Relaxed structures: LaPo

One point defect at a time was put into LaPo: Po vacancy; Po interstitial. The perfect cell has 32 atoms. In each cell the atoms and the lattice relaxed.

A neutral Po vacancy in LaPo (Fm-3m), 32-atom cell, relaxed in r2SCAN:
{"group": "Im-3m", "cell": {"a": 13.233}, "sites": [["La", "8c", 0.25, 0.25, 0.25], ["La", "12d", 0, 0.25, 0.5], ["La", "12e", 0, 0, 0.2386], ["Po", "6b", 0, 0, 0.5], ["Po", "24h", 0, 0.2502, 0.2502]]}

A neutral Po vacancy in LaPo (Fm-3m), 32-atom cell, relaxed in PBEsol:
{"group": "Im-3m", "cell": {"a": 13.033}, "sites": [["La", "8c", 0.25, 0.25, 0.25], ["La", "12d", 0, 0.25, 0.5], ["La", "12e", 0, 0, 0.2455], ["Po", "6b", 0, 0, 0.5], ["Po", "24h", 0, 0.2499, 0.2499]]}

A neutral Po interstitial in LaPo (Fm-3m), 32-atom cell, relaxed in r2SCAN:
{"group": "I-43m", "cell": {"a": 13.536}, "sites": [["La", "8c", 0.1316, 0.1316, 0.1316], ["La", "24g", 0.1143, 0.3751, 0.3751], ["Po", "2a", 0, 0, 0], ["Po", "8c", 0.1465, 0.1465, 0.8535], ["Po", "24g", 0.1241, 0.1241, 0.3715]]}

A neutral Po interstitial in LaPo (Fm-3m), 32-atom cell, relaxed in PBEsol:
{"group": "I-43m", "cell": {"a": 13.317}, "sites": [["La", "8c", 0.1324, 0.1324, 0.1324], ["La", "24g", 0.1162, 0.3748, 0.3748], ["Po", "2a", 0, 0, 0], ["Po", "8c", 0.1442, 0.1442, 0.8558], ["Po", "24g", 0.1242, 0.1242, 0.3731]]}
